Relaxed structures: MgSiO3

Films of MgSiO3 with (11-20) faces were cut to different thicknesses. Each has the bulk's composition, and bare surfaces. Indices refer to the conventional cell of the ordered crystal (R-3). The in-plane lattice was held at the bulk's, and all atoms relaxed.

The (11-20) surface of MgSiO3 (R-3), 4.8 Å film, relaxed in PBE (VASP):
20
Lattice="7.1656 0 0 -0.7836 5.2789 0 0 0 17.2692" pbc="T T F"
O 5.437 2.018 6.51
O 0.057 4.789 6.737
O 2.843 0.927 6.906
Mg 0.302 1.418 6.999
Si 4.455 1.08 7.49
Mg 5.593 3.857 7.471
Si 1.522 4.701 7.578
O 3.456 4.582 7.749
O 1.198 2.954 7.999
O 6.173 0.625 8.398
O 4.184 2.014 8.872
O 1.21 4.965 9.27
O 6.117 3.337 9.52
Si 0.886 3.217 9.691
Si 5.902 1.559 9.779
Mg 3.98 4.061 9.798
Mg 2.889 1.222 10.271
O 0.348 1.712 10.364
O 2.35 3.129 10.532
O 4.92 0.621 10.759

The (11-20) surface of MgSiO3 (R-3), 7.2 Å film, relaxed in PBE (VASP):
30
Lattice="7.1656 0 0 -0.7836 5.2789 0 0 0 19.6601" pbc="T T F"
O 5.113 2.124 6.446
O 0.198 4.607 6.619
O 2.802 0.916 6.964
Mg 5.65 3.836 7.185
Mg 0.747 1.297 7.31
Si 4.438 1.098 7.505
Si 1.61 4.588 7.541
O 3.472 4.565 7.705
O 6.186 0.82 8.3
O 1.355 2.979 8.259
O 1 5.164 9.05
O 4.11 1.794 9.067
O 6.065 3.356 9.214
Mg 4.034 3.811 9.597
Si 5.829 1.632 9.817
Si 0.553 3.647 9.844
Mg 2.348 1.468 10.063
O 0.317 1.923 10.446
O 5.382 0.114 10.611
O 2.272 3.484 10.593
O 5.027 2.3 11.401
O 0.196 4.459 11.361
O 2.91 0.714 11.955
Si 4.772 0.69 12.119
Si 1.944 4.181 12.155
Mg 5.635 3.981 12.35
Mg 0.732 1.443 12.475
O 3.58 4.363 12.696
O 6.184 0.671 13.041
O 1.269 3.155 13.214

The (11-20) surface of MgSiO3 (R-3), 9.6 Å film, relaxed in PBE (VASP):
40
Lattice="7.1656 0 0 -0.7836 5.2789 0 0 0 22.051" pbc="T T F"
O 5.183 2.034 6.427
O 0.199 4.558 6.629
O 2.807 0.884 6.973
Mg 5.645 3.77 7.198
Mg 0.695 1.255 7.291
Si 4.46 1.053 7.506
Si 1.612 4.559 7.555
O 3.474 4.532 7.727
O 1.378 2.933 8.279
O 6.168 0.775 8.351
O 4.13 1.82 9.02
O 0.975 5.139 9.049
O 6.086 3.371 9.195
Mg 4.076 3.879 9.697
Mg 2.336 1.568 9.849
Si 5.802 1.647 9.836
Si 0.553 3.631 9.856
O 0.306 1.911 10.418
O 2.254 3.527 10.633
O 5.375 0.198 10.769
O 4.982 2.441 11.282
O 0.154 4.391 11.418
O 2.885 0.728 11.634
Si 4.555 0.992 12.215
Mg 0.855 1.072 12.202
Si 1.855 4.288 12.195
Mg 5.497 4.04 12.354
O 3.487 4.547 12.856
O 6.227 0.819 13.032
O 1.433 2.779 13.002
O 4.189 1.864 13.7
O 1.029 4.985 13.772
O 6.099 3.386 14.324
Si 5.897 1.587 14.545
Si 0.796 3.36 14.496
Mg 2.496 1.384 14.76
Mg 3.929 4.149 14.853
O 0.384 1.756 15.078
O 2.209 3.36 15.422
O 5.173 0.605 15.624
